Relaxed structures: AuIn2

In AuIn2, one In atom in 16 was replaced by Mg, Ga or Ge. All runs used one cell of 24 atoms, in which the atoms and the lattice relaxed.

Mg substituting for In in AuIn2 (Fm-3m), 1 in 16, relaxed in r2SCAN (our DFT code):
{"group": "F-43m", "cell": {"a": 13.093}, "sites": [["Au", "16e", 0.1235, 0.1235, 0.1235], ["Au", "16e", 0.1246, 0.1246, 0.6246], ["In", "4b", 0, 0, 0.5], ["In", "4c", 0.25, 0.25, 0.25], ["In", "4d", 0.25, 0.25, 0.75], ["In", "24f", 0, 0, 0.2479], ["In", "24g", 0.0005, 0.25, 0.25], ["Mg", "4a", 0, 0, 0]]}

Mg substituting for In in AuIn2 (Fm-3m), 1 in 16, relaxed in PBEsol (our DFT code):
{"group": "F-43m", "cell": {"a": 13.032}, "sites": [["Au", "16e", 0.1237, 0.1237, 0.1237], ["Au", "16e", 0.1245, 0.1245, 0.6245], ["In", "4b", 0, 0, 0.5], ["In", "4c", 0.25, 0.25, 0.25], ["In", "4d", 0.25, 0.25, 0.75], ["In", "24f", 0, 0, 0.248], ["In", "24g", 0.0005, 0.25, 0.25], ["Mg", "4a", 0, 0, 0]]}

Mg substituting for In in AuIn2 (Fm-3m), 1 in 16, relaxed in OFR2 (VASP):
{"group": "F-43m", "cell": {"a": 13.02}, "sites": [["Au", "16e", 0.1235, 0.1235, 0.1235], ["Au", "16e", 0.1246, 0.1246, 0.6246], ["In", "4b", 0, 0, 0.5], ["In", "4c", 0.25, 0.25, 0.25], ["In", "4d", 0.25, 0.25, 0.75], ["In", "24f", 0, 0, 0.2478], ["In", "24g", 0.0006, 0.25, 0.25], ["Mg", "4a", 0, 0, 0]]}

Mg substituting for In in AuIn2 (Fm-3m), 1 in 16, relaxed in r2SCAN+SOC (our DFT code):
{"group": "F-43m", "cell": {"a": 13.046}, "sites": [["Au", "16e", 0.1238, 0.1238, 0.1238], ["Au", "16e", 0.1247, 0.1247, 0.6247], ["In", "4b", 0, 0, 0.5], ["In", "4c", 0.25, 0.25, 0.25], ["In", "4d", 0.25, 0.25, 0.75], ["In", "24f", 0, 0, 0.2476], ["In", "24g", 0.0005, 0.25, 0.25], ["Mg", "4a", 0, 0, 0]]}

Mg substituting for In in AuIn2 (Fm-3m), 1 in 16, relaxed in HSE06 (our DFT code):
{"group": "F-43m", "cell": {"a": 13.119}, "sites": [["Au", "16e", 0.1237, 0.1237, 0.1237], ["Au", "16e", 0.1246, 0.1246, 0.6246], ["In", "4b", 0, 0, 0.5], ["In", "4c", 0.25, 0.25, 0.25], ["In", "4d", 0.25, 0.25, 0.75], ["In", "24f", 0, 0, 0.2481], ["In", "24g", 0.0005, 0.25, 0.25], ["Mg", "4a", 0, 0, 0]]}

Ga substituting for In in AuIn2 (Fm-3m), 1 in 16, relaxed in r2SCAN (our DFT code):
{"group": "F-43m", "cell": {"a": 13.098}, "sites": [["Au", "16e", 0.122, 0.122, 0.122], ["Au", "16e", 0.1251, 0.1251, 0.6251], ["Ga", "4a", 0, 0, 0], ["In", "4b", 0, 0, 0.5], ["In", "4c", 0.25, 0.25, 0.25], ["In", "4d", 0.25, 0.25, 0.75], ["In", "24f", 0, 0, 0.249], ["In", "24g", 0.0007, 0.25, 0.25]]}

Ga substituting for In in AuIn2 (Fm-3m), 1 in 16, relaxed in PBEsol (our DFT code):
{"group": "F-43m", "cell": {"a": 13.03}, "sites": [["Au", "16e", 0.122, 0.122, 0.122], ["Au", "16e", 0.1251, 0.1251, 0.6251], ["Ga", "4a", 0, 0, 0], ["In", "4b", 0, 0, 0.5], ["In", "4c", 0.25, 0.25, 0.25], ["In", "4d", 0.25, 0.25, 0.75], ["In", "24f", 0, 0, 0.2491], ["In", "24g", 0.0008, 0.25, 0.25]]}

Ga substituting for In in AuIn2 (Fm-3m), 1 in 16, relaxed in OFR2 (VASP):
{"group": "F-43m", "cell": {"a": 13.023}, "sites": [["Au", "16e", 0.122, 0.122, 0.122], ["Au", "16e", 0.1251, 0.1251, 0.6251], ["Ga", "4a", 0, 0, 0], ["In", "4b", 0, 0, 0.5], ["In", "4c", 0.25, 0.25, 0.25], ["In", "4d", 0.25, 0.25, 0.75], ["In", "24f", 0, 0, 0.249], ["In", "24g", 0.0008, 0.25, 0.25]]}

Ga substituting for In in AuIn2 (Fm-3m), 1 in 16, relaxed in r2SCAN+SOC (our DFT code):
{"group": "F-43m", "cell": {"a": 13.051}, "sites": [["Au", "16e", 0.1221, 0.1221, 0.1221], ["Au", "16e", 0.1251, 0.1251, 0.6251], ["Ga", "4a", 0, 0, 0], ["In", "4b", 0, 0, 0.5], ["In", "4c", 0.25, 0.25, 0.25], ["In", "4d", 0.25, 0.25, 0.75], ["In", "24f", 0, 0, 0.2489], ["In", "24g", 0.0007, 0.25, 0.25]]}

Ga substituting for In in AuIn2 (Fm-3m), 1 in 16, relaxed in HSE06 (our DFT code):
{"group": "F-43m", "cell": {"a": 13.128}, "sites": [["Au", "16e", 0.1223, 0.1223, 0.1223], ["Au", "16e", 0.1251, 0.1251, 0.6251], ["Ga", "4a", 0, 0, 0], ["In", "4b", 0, 0, 0.5], ["In", "4c", 0.25, 0.25, 0.25], ["In", "4d", 0.25, 0.25, 0.75], ["In", "24f", 0, 0, 0.2489], ["In", "24g", 0.0006, 0.25, 0.25]]}

Ge substituting for In in AuIn2 (Fm-3m), 1 in 16, relaxed in r2SCAN (our DFT code):
{"group": "F-43m", "cell": {"a": 13.111}, "sites": [["Au", "16e", 0.1228, 0.1228, 0.1228], ["Au", "16e", 0.1253, 0.1253, 0.6253], ["Ge", "4a", 0, 0, 0], ["In", "4b", 0, 0, 0.5], ["In", "4c", 0.25, 0.25, 0.25], ["In", "4d", 0.25, 0.25, 0.75], ["In", "24f", 0, 0, 0.25], ["In", "24g", 0.0005, 0.25, 0.25]]}

Ge substituting for In in AuIn2 (Fm-3m), 1 in 16, relaxed in PBEsol (our DFT code):
{"group": "F-43m", "cell": {"a": 13.051}, "sites": [["Au", "16e", 0.1224, 0.1224, 0.1224], ["Au", "16e", 0.1252, 0.1252, 0.6252], ["Ge", "4a", 0, 0, 0], ["In", "4b", 0, 0, 0.5], ["In", "4c", 0.25, 0.25, 0.25], ["In", "4d", 0.25, 0.25, 0.75], ["In", "24f", 0, 0, 0.25], ["In", "24g", 0.0008, 0.25, 0.25]]}

Ge substituting for In in AuIn2 (Fm-3m), 1 in 16, relaxed in OFR2 (VASP):
{"group": "F-43m", "cell": {"a": 13.042}, "sites": [["Au", "16e", 0.1226, 0.1226, 0.1226], ["Au", "16e", 0.1253, 0.1253, 0.6253], ["Ge", "4a", 0, 0, 0], ["In", "4b", 0, 0, 0.5], ["In", "4c", 0.25, 0.25, 0.25], ["In", "4d", 0.25, 0.25, 0.75], ["In", "24f", 0, 0, 0.2501], ["In", "24g", 0.0007, 0.25, 0.25]]}

Ge substituting for In in AuIn2 (Fm-3m), 1 in 16, relaxed in r2SCAN+SOC (our DFT code):
{"group": "F-43m", "cell": {"a": 13.068}, "sites": [["Au", "16e", 0.123, 0.123, 0.123], ["Au", "16e", 0.1254, 0.1254, 0.6254], ["Ge", "4a", 0, 0, 0], ["In", "4b", 0, 0, 0.5], ["In", "4c", 0.25, 0.25, 0.25], ["In", "4d", 0.25, 0.25, 0.75], ["In", "24f", 0, 0, 0.2499], ["In", "24g", 0.0005, 0.25, 0.25]]}

Ge substituting for In in AuIn2 (Fm-3m), 1 in 16, relaxed in HSE06 (our DFT code):
{"group": "F-43m", "cell": {"a": 13.135}, "sites": [["Au", "16e", 0.1228, 0.1228, 0.1228], ["Au", "16e", 0.1253, 0.1253, 0.6253], ["Ge", "4a", 0, 0, 0], ["In", "4b", 0, 0, 0.5], ["In", "4c", 0.25, 0.25, 0.25], ["In", "4d", 0.25, 0.25, 0.75], ["In", "24f", 0, 0, 0.2501], ["In", "24g", 0.0005, 0.25, 0.25]]}
